Relaxed structures: Pd2NiSn4

In Pd2NiSn4, one Sn atom in 16 (7-fold site) was replaced by Ga or Sb. All runs used one cell of 28 atoms, in which the atoms and the lattice relaxed.

Pd2NiSn4 (R-3m), relaxed in r2SCAN+SOC:
{"group": "R-3m", "cell": {"a": 4.211, "c": 27.644}, "sites": [["Ni", "3a", 0, 0, 0], ["Pd", "6c", 0, 0, 0.0939], ["Sn", "6c", 0, 0, 0.1997], ["Sn", "6c", 0, 0, 0.3741]]}

Pd2NiSn4 (R-3m), relaxed in HSE06:
{"group": "R-3m", "cell": {"a": 4.197, "c": 27.661}, "sites": [["Ni", "3a", 0, 0, 0], ["Pd", "6c", 0, 0, 0.0942], ["Sn", "6c", 0, 0, 0.1997], ["Sn", "6c", 0, 0, 0.3742]]}

Ga substituting for Sn (7-fold site) in Pd2NiSn4 (R-3m), 1 in 16, relaxed in r2SCAN:
{"group": "R3m", "cell": {"a": 8.353, "c": 27.718}, "sites": [["Ga", "3a", 0, 0, 0.7978], ["Ni", "3a", 0, 0, 0.0013], ["Ni", "9b", 0.0011, 0.5005, 0.0002], ["Pd", "3a", 0, 0, 0.0942], ["Pd", "3a", 0, 0, 0.9085], ["Pd", "9b", 0.1689, 0.3378, 0.2389], ["Pd", "9b", 0.1722, 0.3445, 0.4282], ["Sn", "3a", 0, 0, 0.2004], ["Sn", "3a", 0, 0, 0.3754], ["Sn", "3a", 0, 0, 0.625], ["Sn", "9b", 0.0019, 0.501, 0.3746], ["Sn", "9b", 0.1671, 0.3342, 0.9595], ["Sn", "9b", 0.1672, 0.3345, 0.1336], ["Sn", "9b", 0.1725, 0.3449, 0.5309]]}

Ga substituting for Sn (7-fold site) in Pd2NiSn4 (R-3m), 1 in 16, relaxed in PBEsol:
{"group": "R3m", "cell": {"a": 8.316, "c": 27.51}, "sites": [["Ga", "3a", 0, 0, 0.2024], ["Ni", "3a", 0, 0, 0.9986], ["Ni", "9b", 0.1674, 0.3348, 0.3332], ["Pd", "3a", 0, 0, 0.0913], ["Pd", "3a", 0, 0, 0.9058], ["Pd", "9b", 0.0049, 0.5025, 0.0944], ["Pd", "9b", 0.0115, 0.5057, 0.9053], ["Sn", "3a", 0, 0, 0.375], ["Sn", "3a", 0, 0, 0.6242], ["Sn", "3a", 0, 0, 0.7993], ["Sn", "9b", 0.0012, 0.5006, 0.3742], ["Sn", "9b", 0.0015, 0.5007, 0.2001], ["Sn", "9b", 0.0118, 0.5059, 0.8022], ["Sn", "9b", 0.1675, 0.3349, 0.9586]]}

Ga substituting for Sn (7-fold site) in Pd2NiSn4 (R-3m), 1 in 16, relaxed in HSE06:
{"group": "R3m", "cell": {"a": 8.326, "c": 27.744}, "sites": [["Ga", "3a", 0, 0, 0.7972], ["Ni", "3a", 0, 0, 0.0014], ["Ni", "9b", 0.0013, 0.5007, 0.0002], ["Pd", "3a", 0, 0, 0.0945], ["Pd", "3a", 0, 0, 0.9083], ["Pd", "9b", 0.1691, 0.3382, 0.2386], ["Pd", "9b", 0.1718, 0.3435, 0.4284], ["Sn", "3a", 0, 0, 0.2005], ["Sn", "3a", 0, 0, 0.3756], ["Sn", "3a", 0, 0, 0.6249], ["Sn", "9b", 0.0016, 0.5008, 0.3748], ["Sn", "9b", 0.167, 0.3339, 0.9594], ["Sn", "9b", 0.1672, 0.3344, 0.1337], ["Sn", "9b", 0.1725, 0.3451, 0.5309]]}

Sb substituting for Sn (7-fold site) in Pd2NiSn4 (R-3m), 1 in 16, relaxed in r2SCAN:
{"group": "R3m", "cell": {"a": 8.445, "c": 27.588}, "sites": [["Ni", "3a", 0, 0, 0.001], ["Ni", "9b", 0.0005, 0.5003, 0.9998], ["Pd", "3a", 0, 0, 0.0952], ["Pd", "3a", 0, 0, 0.9063], ["Pd", "9b", 0.0005, 0.5002, 0.9059], ["Pd", "9b", 0.168, 0.3361, 0.427], ["Sb", "3a", 0, 0, 0.1987], ["Sn", "3a", 0, 0, 0.3737], ["Sn", "3a", 0, 0, 0.6255], ["Sn", "3a", 0, 0, 0.8008], ["Sn", "9b", 0.0001, 0.5, 0.2], ["Sn", "9b", 0.0002, 0.5001, 0.3741], ["Sn", "9b", 0.0014, 0.5007, 0.6266], ["Sn", "9b", 0.1687, 0.3374, 0.1329]]}

Sb substituting for Sn (7-fold site) in Pd2NiSn4 (R-3m), 1 in 16, relaxed in PBEsol:
{"group": "R3m", "cell": {"a": 8.408, "c": 27.367}, "sites": [["Ni", "3a", 0, 0, 0.001], ["Ni", "9b", 0.0006, 0.5003, 0.9998], ["Pd", "3a", 0, 0, 0.0953], ["Pd", "3a", 0, 0, 0.9064], ["Pd", "9b", 0.0007, 0.5003, 0.9059], ["Pd", "9b", 0.168, 0.336, 0.4269], ["Sb", "3a", 0, 0, 0.1993], ["Sn", "3a", 0, 0, 0.3741], ["Sn", "3a", 0, 0, 0.6253], ["Sn", "3a", 0, 0, 0.8005], ["Sn", "9b", 0.0012, 0.5006, 0.6261], ["Sn", "9b", 0.1667, 0.3334, 0.7077], ["Sn", "9b", 0.1667, 0.3334, 0.5336], ["Sn", "9b", 0.1687, 0.3375, 0.1326]]}

Sb substituting for Sn (7-fold site) in Pd2NiSn4 (R-3m), 1 in 16, relaxed in r2SCAN+SOC:
{"group": "R3m", "cell": {"a": 8.444, "c": 27.578}, "sites": [["Ni", "3a", 0, 0, 0.001], ["Ni", "9b", 0.0006, 0.5003, 0.9998], ["Pd", "3a", 0, 0, 0.0953], ["Pd", "3a", 0, 0, 0.9063], ["Pd", "9b", 0.0003, 0.5001, 0.9059], ["Pd", "9b", 0.1681, 0.3362, 0.427], ["Sb", "3a", 0, 0, 0.1987], ["Sn", "3a", 0, 0, 0.3738], ["Sn", "3a", 0, 0, 0.6255], ["Sn", "3a", 0, 0, 0.8009], ["Sn", "9b", 0.0001, 0.5001, 0.3741], ["Sn", "9b", 0.0014, 0.5007, 0.6265], ["Sn", "9b", 0.1667, 0.3334, 0.5333], ["Sn", "9b", 0.1688, 0.3376, 0.1329]]}

Sb substituting for Sn (7-fold site) in Pd2NiSn4 (R-3m), 1 in 16, relaxed in HSE06:
{"group": "R3m", "cell": {"a": 8.421, "c": 27.556}, "sites": [["Ni", "3a", 0, 0, 0.499], ["Ni", "9b", 0.167, 0.3339, 0.8335], ["Pd", "3a", 0, 0, 0.4044], ["Pd", "3a", 0, 0, 0.594], ["Pd", "9b", 0.0028, 0.5014, 0.406], ["Pd", "9b", 0.1671, 0.3342, 0.9278], ["Sb", "3a", 0, 0, 0.3015], ["Sn", "3a", 0, 0, 0.1262], ["Sn", "3a", 0, 0, 0.6991], ["Sn", "3a", 0, 0, 0.8746], ["Sn", "9b", 0.0041, 0.502, 0.7002], ["Sn", "9b", 0.1667, 0.3334, 0.6334], ["Sn", "9b", 0.1667, 0.3334, 0.4591], ["Sn", "9b", 0.1672, 0.3345, 0.207]]}
